Relaxed structures: TaNbO5

Biaxial strain was applied to TaNbO5 in the (001) plane. Positive strain is tensile. Indices refer to the conventional cell of the ordered crystal (Pmn21). The atoms and the rest of the lattice relaxed, so that the only stress is the imposed one.

TaNbO5 (Pmn21), -3% biaxial strain in the (001) plane, relaxed in LDA (VASP):
{"group": "Amm2", "cell": {"a": 3.752, "b": 3.697, "c": 13.236}, "sites": [["Nb", "2a", 0, 0, 0.1372], ["O", "2a", 0, 0, 0.3095], ["O", "2a", 0, 0, 0.6867], ["O", "2a", 0, 0, 0.9982], ["O", "2b", 0.5, 0, 0.1539], ["O", "2b", 0.5, 0, 0.8645], ["Ta", "2a", 0, 0, 0.8499]]}

TaNbO5 (Pmn21), -1.5% biaxial strain in the (001) plane, relaxed in LDA (VASP):
{"group": "Pmn2_1", "cell": {"a": 3.754, "b": 3.81, "c": 13.07}, "sites": [["Nb", "2a", 0, 0.9782, 0.1415], ["O", "2a", 0, 0.0005, 0.3124], ["O", "2a", 0, 0.4934, 0.1526], ["O", "2a", 0, 0.4955, 0.8563], ["O", "2a", 0, 0.9959, 0.9993], ["O", "2a", 0, 0.9998, 0.6861], ["Ta", "2a", 0, 0.9927, 0.8516]]}

TaNbO5 (Pmn21), +1.5% biaxial strain in the (001) plane, relaxed in LDA (VASP):
{"group": "Pmn2_1", "cell": {"a": 3.868, "b": 3.926, "c": 12.738}, "sites": [["Nb", "2a", 0, 0.9406, 0.1469], ["O", "2a", 0, 0.0073, 0.3163], ["O", "2a", 0, 0.008, 0.6843], ["O", "2a", 0, 0.4831, 0.8498], ["O", "2a", 0, 0.4833, 0.1514], ["O", "2a", 0, 0.9891, 0.0004], ["Ta", "2a", 0, 0.9542, 0.8509]]}

TaNbO5 (Pmn21), +3% biaxial strain in the (001) plane, relaxed in LDA (VASP):
{"group": "Pmn2_1", "cell": {"a": 3.926, "b": 3.984, "c": 12.588}, "sites": [["Nb", "2a", 0, 0.931, 0.1484], ["O", "2a", 0, 0.012, 0.6835], ["O", "2a", 0, 0.0122, 0.3175], ["O", "2a", 0, 0.4813, 0.8487], ["O", "2a", 0, 0.4833, 0.1519], ["O", "2a", 0, 0.9882, 0.0005], ["Ta", "2a", 0, 0.9409, 0.8496]]}

TaNbO5 (Pmn21), +3% biaxial strain in the (001) plane, other dimensions held, relaxed in LDA (VASP):
{"group": "Pmn2_1", "cell": {"a": 3.926, "b": 3.984, "c": 12.902}, "sites": [["Nb", "2a", 0, 0.9414, 0.1467], ["O", "2a", 0, 0.0076, 0.6855], ["O", "2a", 0, 0.0083, 0.3159], ["O", "2a", 0, 0.4889, 0.8502], ["O", "2a", 0, 0.4921, 0.1506], ["O", "2a", 0, 0.9895, 0.0004], ["Ta", "2a", 0, 0.9509, 0.8508]]}
